Relaxed structures: BaPbI

One point defect at a time was put into a sheet of BaPbI: I vacancy; Pb vacancy. The perfect cell has 24 atoms. Its lattice was held, and the atoms relaxed.

A sheet of BaPbI, relaxed in r2SCAN (VASP):
24
Lattice="9.9454 0 0 -4.9727 8.613 0 0 0 21.9688" pbc="T T F"
I 0 2.871 6.397
I 4.973 2.871 6.397
I -2.486 7.177 6.397
I 2.486 7.177 6.397
Ba 0 0 8.29
Ba 4.973 0 8.29
Ba -2.486 4.306 8.29
Ba 2.486 4.306 8.29
Pb 2.486 1.435 10.397
Pb 7.459 1.435 10.397
Pb 0 5.742 10.397
Pb 4.973 5.742 10.397
Pb 0 2.871 11.571
Pb 4.973 2.871 11.571
Pb -2.486 7.177 11.571
Pb 2.486 7.177 11.571
Ba 0 0 13.679
Ba 4.973 0 13.679
Ba -2.486 4.306 13.679
Ba 2.486 4.306 13.679
I 2.486 1.435 15.572
I 7.459 1.435 15.572
I 0 5.742 15.572
I 4.973 5.742 15.572

A sheet of BaPbI, relaxed in PBEsol (VASP):
24
Lattice="9.8462 0 0 -4.9231 8.5271 0 0 0 21.9688" pbc="T T F"
I 0 2.842 6.515
I 4.923 2.842 6.515
I -2.462 7.106 6.515
I 2.462 7.106 6.515
Ba 0 0 8.36
Ba 4.923 0 8.36
Ba -2.462 4.264 8.36
Ba 2.462 4.264 8.36
Pb 2.462 1.421 10.403
Pb 7.385 1.421 10.403
Pb 0 5.685 10.403
Pb 4.923 5.685 10.403
Pb 0 2.842 11.566
Pb 4.923 2.842 11.566
Pb -2.462 7.106 11.566
Pb 2.462 7.106 11.566
Ba 0 0 13.609
Ba 4.923 0 13.609
Ba -2.462 4.264 13.609
Ba 2.462 4.264 13.609
I 2.462 1.421 15.454
I 7.385 1.421 15.454
I 0 5.685 15.454
I 4.923 5.685 15.454

A neutral I vacancy in a sheet of BaPbI, 24-atom cell, spin-polarized, relaxed in r2SCAN (VASP):
23
Lattice="9.9454 0 0 -4.9727 8.613 0 0 0 21.9688" pbc="T T F"
I 0.042 2.847 6.4
I 4.931 2.847 6.4
I -2.486 7.226 6.4
I 2.486 7.177 6.403
Ba -2.486 4.306 8.194
Ba 2.486 4.321 8.326
Ba 0.012 8.606 8.326
Ba 4.96 8.606 8.326
Pb 2.486 1.435 10.394
Pb 7.459 1.482 10.425
Pb -0.04 5.719 10.425
Pb 5.013 5.719 10.425
Pb 2.486 7.177 11.462
Pb 0.015 2.862 11.666
Pb 4.957 2.862 11.666
Pb -2.486 7.195 11.666
Ba 2.486 4.443 13.547
Ba 0.118 8.545 13.547
Ba 4.855 8.545 13.547
Ba -2.486 4.306 13.706
I 7.459 1.39 15.607
I 0.039 5.765 15.607
I 4.934 5.765 15.607

A neutral I vacancy in a sheet of BaPbI, 24-atom cell, spin-polarized, relaxed in PBEsol (VASP):
23
Lattice="9.8462 0 0 -4.9231 8.5271 0 0 0 21.9688" pbc="T T F"
I 0.051 2.813 6.514
I 4.872 2.813 6.514
I 2.462 7.106 6.513
I -2.462 7.165 6.514
Ba -2.462 4.264 8.237
Ba 2.462 4.281 8.395
Ba 0.015 8.518 8.395
Ba 4.908 8.518 8.395
Pb 2.462 1.421 10.399
Pb 7.385 1.477 10.425
Pb -0.049 5.657 10.425
Pb 4.972 5.657 10.425
Pb 2.462 7.106 11.432
Pb 0.014 2.834 11.657
Pb 4.909 2.834 11.657
Pb -2.462 7.122 11.657
Ba 2.462 4.402 13.478
Ba 0.12 8.458 13.478
Ba 4.803 8.458 13.478
Ba -2.462 4.264 13.636
I 7.385 1.375 15.484
I 0.04 5.708 15.484
I 4.883 5.708 15.484

A neutral Pb vacancy in a sheet of BaPbI, 24-atom cell, spin-polarized, relaxed in r2SCAN (VASP):
23
Lattice="9.9454 0 0 -4.9727 8.613 0 0 0 21.9688" pbc="T T F"
I 4.973 2.781 6.427
I 0 2.871 6.418
I -2.408 7.223 6.427
I 2.408 7.223 6.427
Ba 2.508 4.319 8.242
Ba 7.437 4.319 8.242
Ba 4.973 8.588 8.242
Ba 4.973 0 8.53
Pb 4.973 5.742 10.562
Pb 2.176 1.615 10.811
Pb 7.769 1.615 10.811
Pb 0 5.383 10.811
Pb 4.973 2.777 11.272
Pb -2.405 7.224 11.272
Pb 2.405 7.224 11.272
Ba 0 0.02 13.537
Ba -2.469 4.297 13.537
Ba 2.469 4.297 13.537
Ba 4.973 0 13.694
I 4.973 5.742 15.386
I 2.434 1.466 15.521
I 7.511 1.466 15.521
I 0 5.682 15.521

A neutral Pb vacancy in a sheet of BaPbI, 24-atom cell, spin-polarized, relaxed in PBEsol (VASP):
23
Lattice="9.8462 0 0 -4.9231 8.5271 0 0 0 21.9688" pbc="T T F"
I 4.923 2.733 6.529
I 0 2.842 6.501
I -2.367 7.16 6.529
I 2.367 7.16 6.529
Ba 2.486 4.278 8.287
Ba 7.36 4.278 8.287
Ba 4.923 8.499 8.287
Ba 4.923 0 8.586
Pb 4.923 5.685 10.519
Pb 2.111 1.624 10.816
Pb 7.735 1.624 10.816
Pb 0 5.28 10.816
Pb 4.923 2.754 11.285
Pb -2.385 7.15 11.285
Pb 2.385 7.15 11.285
Ba 0 0.012 13.495
Ba -2.451 4.257 13.495
Ba 2.451 4.257 13.495
Ba 4.923 0 13.624
I 4.923 5.685 15.296
I 2.415 1.448 15.42
I 7.431 1.448 15.42
I 0 5.631 15.42
